Cu2HfSe3 (P21/m)

The starting structure is a calculated one from the Alexandria database (agm005594697).

r2SCAN+D3(BJ): meta-GGA DFT (VASP), gave the structure
HSE06+D3(BJ): hybrid DFT (VASP), at the r2SCAN+D3(BJ) geometry
rev-vdW-DF2: plane-wave DFT (Quantum ESPRESSO), relaxed for itself

Computing times, on virtual CPUs of a shared AMD EPYC server
Method | k-points | One run
r2SCAN+D3(BJ) (VASP) | 4×7×3 | not given
r2SCAN+D3(BJ) (GPAW) | 4×7×3 | 18 min on 8 CPUs
rev-vdW-DF2 (Quantum ESPRESSO) | 4×7×3 | not given
mBEEF (VASP) | 4×7×3 | not given
PBE0 (VASP) | 2×4×2 | not given
HSE06+D3(BJ) (VASP) | 2×4×2 | not given
One run is the wall time to compute the 12-atom cell from scratch, at fixed geometry with those k-points, plus any analysis of its bands, orbitals and charges, which differs between methods.

The crystal is monoclinic (P21/m). Its primitive cell in extended XYZ format, in Å:
12
Lattice="6.9782 0 0.2729 0 3.7408 0 -2.2805 0 9.6592" pbc="T T T"
Cu -0.556 2.806 4.119
Cu 5.254 0.935 5.813
Cu 3.884 2.806 0.956
Cu 0.814 0.935 8.976
Se 2.191 2.806 8.215
Se 2.507 0.935 1.717
Se 3.907 2.806 4.934
Se 0.791 0.935 4.999
Se 6.145 2.806 1.945
Se -1.447 0.935 7.987
Hf 0.075 2.806 6.902
Hf 4.623 0.935 3.03

Property | Method and value
Band gap (eV) | r2SCAN+D3(BJ) gives 0.59, HSE06+D3(BJ) gives 1.15, rev-vdW-DF2 gives 0.35
Formation energy (eV/atom) | r2SCAN+D3(BJ) gives −0.806, rev-vdW-DF2 gives −0.696
Volume per atom (Å³) | r2SCAN+D3(BJ) gives 21.21, rev-vdW-DF2 gives 21.36
Harmonic-mean electron mass (m_e) | r2SCAN+D3(BJ) gives 0.504

In r2SCAN+D3(BJ) the gap is nearly direct; the valence edge is mainly Cu d and Se p; the conduction edge is mainly Hf d. PBE0 typically makes a semiconductor's gap 0.5 eV too wide. The hybrid PBE0 in the program VASP disagrees on the band gap, giving 1.84 eV. mBJ in the program VASP has no result, as it failed a test of convergence.

At 0 K, the machine-learned potential PET-OMat-S+D3(BJ) finds no imaginary vibration in a supercell of 48 atoms.